Relaxed structures: ScCoSn4

In ScCoSn4, one Co atom in 4 was replaced by Fe, Zn or Rh. All runs used one cell of 24 atoms, in which the atoms and the lattice relaxed.

ScCoSn4 (Fmmm), relaxed in r2SCAN+rVV10 (doubtful: the k-mesh, or the interpolation on it, may be too coarse):
{"group": "Fmmm", "cell": {"a": 8.975, "b": 9.023, "c": 12.676}, "sites": [["Co", "8f", 0.25, 0.25, 0.25], ["Sc", "8e", 0.25, 0.25, 0], ["Sn", "16m", 0, 0.1669, 0.3525], ["Sn", "16n", 0.167, 0, 0.1474]]}

ScCoSn4 (Fmmm), relaxed in HSE06 (doubtful: the k-mesh, or the interpolation on it, may be too coarse):
{"group": "Fmmm", "cell": {"a": 8.957, "b": 9.013, "c": 12.778}, "sites": [["Co", "8f", 0.25, 0.25, 0.25], ["Sc", "8e", 0.25, 0.25, 0], ["Sn", "16m", 0, 0.1679, 0.3512], ["Sn", "16n", 0.1681, 0, 0.1487]]}

ScCoSn4 (Fmmm), relaxed in HSE12s (doubtful: the k-mesh, or the interpolation on it, may be too coarse):
{"group": "Fmmm", "cell": {"a": 8.955, "b": 9.006, "c": 12.774}, "sites": [["Co", "8f", 0.25, 0.25, 0.25], ["Sc", "8e", 0.25, 0.25, 0], ["Sn", "16m", 0, 0.1689, 0.3508], ["Sn", "16n", 0.169, 0, 0.1493]]}

Fe substituting for Co in ScCoSn4 (Fmmm), 1 in 4, spin-polarized, relaxed in r2SCAN (doubtful):
{"group": "C222", "cell": {"a": 9.155, "b": 12.569, "c": 9.135}, "sites": [["Co", "2b", 0, 0.5, 0], ["Co", "2c", 0, 0.5, 0.5], ["Co", "2d", 0, 0, 0.5], ["Fe", "2a", 0, 0, 0], ["Sc", "4g", 0, 0.2463, 0], ["Sc", "4h", 0, 0.2504, 0.5], ["Sn", "8l", 0.0834, 0.3959, 0.2493], ["Sn", "8l", 0.0851, 0.1036, 0.253], ["Sn", "8l", 0.2462, 0.3957, 0.9153], ["Sn", "8l", 0.25, 0.1035, 0.5841]]}

Fe substituting for Co in ScCoSn4 (Fmmm), 1 in 4, spin-polarized, relaxed in PBEsol (doubtful: the k-mesh, or the interpolation on it, may be too coarse):
{"group": "C222", "cell": {"a": 9.035, "b": 12.433, "c": 9.013}, "sites": [["Co", "2b", 0, 0.5, 0], ["Co", "2c", 0, 0.5, 0.5], ["Co", "2d", 0, 0, 0.5], ["Fe", "2a", 0, 0, 0], ["Sc", "4g", 0, 0.2501, 0], ["Sc", "4h", 0, 0.2491, 0.5], ["Sn", "8l", 0.0841, 0.1036, 0.25], ["Sn", "8l", 0.0844, 0.3958, 0.2504], ["Sn", "8l", 0.2496, 0.3961, 0.5846], ["Sn", "8l", 0.2499, 0.104, 0.9163]]}

Fe substituting for Co in ScCoSn4 (Fmmm), 1 in 4, spin-polarized, relaxed in r2SCAN+rVV10 (doubtful):
{"group": "C222", "cell": {"a": 9.113, "b": 12.5, "c": 9.093}, "sites": [["Co", "2b", 0, 0.5, 0], ["Co", "2c", 0, 0.5, 0.5], ["Co", "2d", 0, 0, 0.5], ["Fe", "2a", 0, 0, 0], ["Sc", "4g", 0, 0.2466, 0], ["Sc", "4h", 0, 0.2503, 0.5], ["Sn", "8l", 0.0837, 0.3956, 0.2493], ["Sn", "8l", 0.0854, 0.1039, 0.2528], ["Sn", "8l", 0.2464, 0.3955, 0.9151], ["Sn", "8l", 0.25, 0.1038, 0.5843]]}

Fe substituting for Co in ScCoSn4 (Fmmm), 1 in 4, spin-polarized, relaxed in HSE06 (doubtful):
{"group": "C222", "cell": {"a": 9.319, "b": 12.315, "c": 9.362}, "sites": [["Co", "2b", 0, 0.5, 0], ["Co", "2c", 0, 0.5, 0.5], ["Co", "2d", 0, 0, 0.5], ["Fe", "2a", 0, 0, 0], ["Sc", "4g", 0, 0.2485, 0], ["Sc", "4h", 0, 0.25, 0.5], ["Sn", "8l", 0.0877, 0.39, 0.2496], ["Sn", "8l", 0.0888, 0.1086, 0.2512], ["Sn", "8l", 0.2486, 0.3918, 0.911], ["Sn", "8l", 0.25, 0.3911, 0.5893]]}

Zn substituting for Co in ScCoSn4 (Fmmm), 1 in 4, relaxed in r2SCAN (doubtful: the k-mesh, or the interpolation on it, may be too coarse):
{"group": "C222", "cell": {"a": 9.137, "b": 12.861, "c": 9.09}, "sites": [["Co", "2b", 0, 0.5, 0], ["Co", "2c", 0, 0.5, 0.5], ["Co", "2d", 0, 0, 0.5], ["Sc", "4g", 0, 0.2383, 0], ["Sc", "4h", 0, 0.2564, 0.5], ["Sn", "8l", 0.0814, 0.3969, 0.2478], ["Sn", "8l", 0.0865, 0.1068, 0.265], ["Sn", "8l", 0.2344, 0.3918, 0.9158], ["Sn", "8l", 0.2476, 0.1023, 0.5833], ["Zn", "2a", 0, 0, 0]]}

Zn substituting for Co in ScCoSn4 (Fmmm), 1 in 4, relaxed in PBEsol (doubtful: the k-mesh, or the interpolation on it, may be too coarse):
{"group": "C222", "cell": {"a": 9.086, "b": 12.647, "c": 9.039}, "sites": [["Co", "2b", 0, 0.5, 0], ["Co", "2c", 0, 0.5, 0.5], ["Co", "2d", 0, 0, 0.5], ["Sc", "4g", 0, 0.2393, 0], ["Sc", "4h", 0, 0.2563, 0.5], ["Sn", "8l", 0.0821, 0.3956, 0.2477], ["Sn", "8l", 0.0869, 0.1079, 0.2637], ["Sn", "8l", 0.2357, 0.3906, 0.9151], ["Sn", "8l", 0.2476, 0.1038, 0.5835], ["Zn", "2a", 0, 0, 0]]}

Zn substituting for Co in ScCoSn4 (Fmmm), 1 in 4, relaxed in r2SCAN+rVV10 (doubtful: the k-mesh, or the interpolation on it, may be too coarse):
{"group": "C222", "cell": {"a": 9.098, "b": 12.777, "c": 9.054}, "sites": [["Co", "2b", 0, 0.5, 0], ["Co", "2c", 0, 0.5, 0.5], ["Co", "2d", 0, 0, 0.5], ["Sc", "4g", 0, 0.2388, 0], ["Sc", "4h", 0, 0.2563, 0.5], ["Sn", "8l", 0.0818, 0.3965, 0.2478], ["Sn", "8l", 0.087, 0.1071, 0.2644], ["Sn", "8l", 0.2349, 0.3915, 0.9152], ["Sn", "8l", 0.2476, 0.1027, 0.5835], ["Zn", "2a", 0, 0, 0]]}

Zn substituting for Co in ScCoSn4 (Fmmm), 1 in 4, relaxed in HSE06 (doubtful: the k-mesh, or the interpolation on it, may be too coarse):
{"group": "C222", "cell": {"a": 9.093, "b": 12.893, "c": 9.053}, "sites": [["Co", "2b", 0, 0.5, 0], ["Co", "2c", 0, 0.5, 0.5], ["Co", "2d", 0, 0, 0.5], ["Sc", "4g", 0, 0.2381, 0], ["Sc", "4h", 0, 0.2568, 0.5], ["Sn", "8l", 0.0807, 0.3977, 0.2482], ["Sn", "8l", 0.0857, 0.1069, 0.266], ["Sn", "8l", 0.2338, 0.3921, 0.9166], ["Sn", "8l", 0.2473, 0.1014, 0.5827], ["Zn", "2a", 0, 0, 0]]}

Zn substituting for Co in ScCoSn4 (Fmmm), 1 in 4, relaxed in HSE12s (doubtful: the k-mesh, or the interpolation on it, may be too coarse):
{"group": "C222", "cell": {"a": 9.079, "b": 12.904, "c": 9.064}, "sites": [["Co", "2b", 0, 0.5, 0], ["Co", "2c", 0, 0.5, 0.5], ["Co", "2d", 0, 0, 0.5], ["Sc", "4g", 0, 0.238, 0], ["Sc", "4h", 0, 0.2569, 0.5], ["Sn", "8l", 0.0791, 0.3981, 0.2479], ["Sn", "8l", 0.0851, 0.1064, 0.2664], ["Sn", "8l", 0.2336, 0.3928, 0.917], ["Sn", "8l", 0.2469, 0.1009, 0.5811], ["Zn", "2a", 0, 0, 0]]}

Rh substituting for Co in ScCoSn4 (Fmmm), 1 in 4, relaxed in r2SCAN (doubtful: the k-mesh, or the interpolation on it, may be too coarse):
{"group": "C222", "cell": {"a": 9.105, "b": 12.752, "c": 9.06}, "sites": [["Co", "2b", 0, 0.5, 0], ["Co", "2c", 0, 0.5, 0.5], ["Co", "2d", 0, 0, 0.5], ["Rh", "2a", 0, 0, 0], ["Sc", "4g", 0, 0.2487, 0], ["Sc", "4h", 0, 0.252, 0.5], ["Sn", "8l", 0.0842, 0.1037, 0.2556], ["Sn", "8l", 0.0842, 0.3983, 0.2497], ["Sn", "8l", 0.2448, 0.3962, 0.9159], ["Sn", "8l", 0.2493, 0.1019, 0.5839]]}

Rh substituting for Co in ScCoSn4 (Fmmm), 1 in 4, relaxed in PBEsol (doubtful: the k-mesh, or the interpolation on it, may be too coarse):
{"group": "C222", "cell": {"a": 9.051, "b": 12.552, "c": 9.014}, "sites": [["Co", "2b", 0, 0.5, 0], ["Co", "2c", 0, 0.5, 0.5], ["Co", "2d", 0, 0, 0.5], ["Rh", "2a", 0, 0, 0], ["Sc", "4g", 0, 0.2486, 0], ["Sc", "4h", 0, 0.252, 0.5], ["Sn", "8l", 0.0845, 0.3968, 0.2497], ["Sn", "8l", 0.0845, 0.1052, 0.2553], ["Sn", "8l", 0.245, 0.3947, 0.9154], ["Sn", "8l", 0.2493, 0.1035, 0.5841]]}

Rh substituting for Co in ScCoSn4 (Fmmm), 1 in 4, relaxed in r2SCAN+rVV10 (doubtful: the k-mesh, or the interpolation on it, may be too coarse):
{"group": "C222", "cell": {"a": 9.067, "b": 12.677, "c": 9.025}, "sites": [["Co", "2b", 0, 0.5, 0], ["Co", "2c", 0, 0.5, 0.5], ["Co", "2d", 0, 0, 0.5], ["Rh", "2a", 0, 0, 0], ["Sc", "4g", 0, 0.2486, 0], ["Sc", "4h", 0, 0.252, 0.5], ["Sn", "8l", 0.0844, 0.1041, 0.2555], ["Sn", "8l", 0.0844, 0.3979, 0.2497], ["Sn", "8l", 0.2448, 0.3958, 0.9156], ["Sn", "8l", 0.2493, 0.1023, 0.5841]]}

Rh substituting for Co in ScCoSn4 (Fmmm), 1 in 4, relaxed in HSE06 (doubtful: the k-mesh, or the interpolation on it, may be too coarse):
{"group": "C222", "cell": {"a": 9.06, "b": 12.776, "c": 9.011}, "sites": [["Co", "2b", 0, 0.5, 0], ["Co", "2c", 0, 0.5, 0.5], ["Co", "2d", 0, 0, 0.5], ["Rh", "2a", 0, 0, 0], ["Sc", "4g", 0, 0.2484, 0], ["Sc", "4h", 0, 0.2518, 0.5], ["Sn", "8l", 0.0831, 0.399, 0.2498], ["Sn", "8l", 0.0838, 0.1028, 0.2557], ["Sn", "8l", 0.2446, 0.3971, 0.9164], ["Sn", "8l", 0.2494, 0.1011, 0.5831]]}

Rh substituting for Co in ScCoSn4 (Fmmm), 1 in 4, relaxed in HSE12s (doubtful: the k-mesh, or the interpolation on it, may be too coarse):
{"group": "C222", "cell": {"a": 9.053, "b": 12.777, "c": 9.006}, "sites": [["Co", "2b", 0, 0.5, 0], ["Co", "2c", 0, 0.5, 0.5], ["Co", "2d", 0, 0, 0.5], ["Rh", "2a", 0, 0, 0], ["Sc", "4g", 0, 0.2482, 0], ["Sc", "4h", 0, 0.2519, 0.5], ["Sn", "8l", 0.0818, 0.3993, 0.2497], ["Sn", "8l", 0.0836, 0.1021, 0.2558], ["Sn", "8l", 0.2446, 0.3977, 0.9168], ["Sn", "8l", 0.2493, 0.1005, 0.5821]]}
